Computed properties of LiTaCoAl (F-43m)

The starting structure is a calculated one from the Open Quantum Materials Database.

We optimised the atoms and lattice with plane-wave r2SCAN in our DFT code, keeping the symmetry. We then ran the hybrid HSE06 (our DFT code) on the result. For comparison we relaxed it with PBEsol (our DFT code) and the machine-learned potential PET-OMat-S.

Computing times, on virtual CPUs of a shared AMD EPYC server
Method | k-points | One run
r2SCAN (our DFT code) | 8×8×8 | 17 s on 1 CPU
r2SCAN (VASP) | 8×8×8 | not given
PBEsol (our DFT code) | 8×8×8 | 13 s on 1 CPU
r2SCAN (our DFT code, second run) | 8×8×8 | 8.6 s on 1 CPU
TASK (VASP) | 8×8×8 | not given
HSE06 (our DFT code) | 4×4×4 | 21 s on 1 CPU
HISS (our DFT code) | 4×4×4 | 24 s on 1 CPU
HSE06 (VASP) | 4×4×4 | not given
PET-OMat-S | n/a | under 1 s on 1 CPU
PBEsol+DMFT (w2dynamics) | 10×10×10 | not given
One run is the wall time to compute the 4-atom cell from scratch, at fixed geometry with those k-points, plus any analysis of its bands, orbitals and charges, which differs between methods. Semilocal runs correct the energies, forces and stresses of HSE06 (our DFT code), HISS (our DFT code) and HSE06 (VASP) for a coarse k-mesh, and a single run's time leaves them out. DMFT's k-points and times are for primitive cells, which can have fewer atoms, and one run covers its bands and all the iterations of its loop.

The properties listed below are for a state with no moment on Co. The HSE06 k-mesh is coarse, which can put its gap about 0.1 eV off.

Property | Method and value
Band gap (eV) | r2SCAN gives 1.09, HSE06 gives 1.45, PBEsol gives 0.92
Formation energy (eV/atom) | r2SCAN gives −0.308, PBEsol gives −0.345, PET-OMat-S gives −0.332
Volume per atom (Å³) | r2SCAN gives 12.84, PBEsol gives 12.73, PET-OMat-S gives 13.15
Bulk modulus (GPa) | PBEsol gives 164, PET-OMat-S gives 151
Harmonic-mean electron mass (m_e) | r2SCAN gives 3.198, HSE06 gives 0.660, PBEsol gives 0.650
Harmonic-mean hole mass (m_e) | r2SCAN gives 0.47, HSE06 gives 0.42, PBEsol gives 0.46
Shear modulus (GPa) | PBEsol gives 110, PET-OMat-S gives 94
Debye temperature from elasticity (K) | PBEsol gives 495, PET-OMat-S gives 461
Highest TO phonon at Γ (cm⁻¹) | PBEsol gives 510, PET-OMat-S gives 488

In r2SCAN the gap is indirect; the conduction edge is mainly Co d and Ta d. Dynamical mean-field theory (PBEsol+DMFT in w2dynamics; U = 7.3 eV and J = 0.88 eV on Co d) describes the paramagnet at 600 K. Such results depend on U and J, and a gap is typically 0.6 eV off. The paramagnet is an insulator, whose states are 42% Co d just below the gap and 36% just above. It has a gap of about 0.9 eV and no large unscreened d moment.

At 0 K, PBEsol finds no imaginary vibration at the zone centre.

data_LiTaCoAl
_symmetry_space_group_name_H-M 'F-43m'
_symmetry_Int_Tables_number 216
_cell_length_a 5.901
_cell_length_b 5.901
_cell_length_c 5.901
_cell_angle_alpha 90
_cell_angle_beta 90
_cell_angle_gamma 90
loop_
_atom_site_label
_atom_site_fract_x
_atom_site_fract_y
_atom_site_fract_z
Li1 0 0 0
Al1 0.25 0.25 0.75
Co1 0 0 0.5
Ta1 0.25 0.25 0.25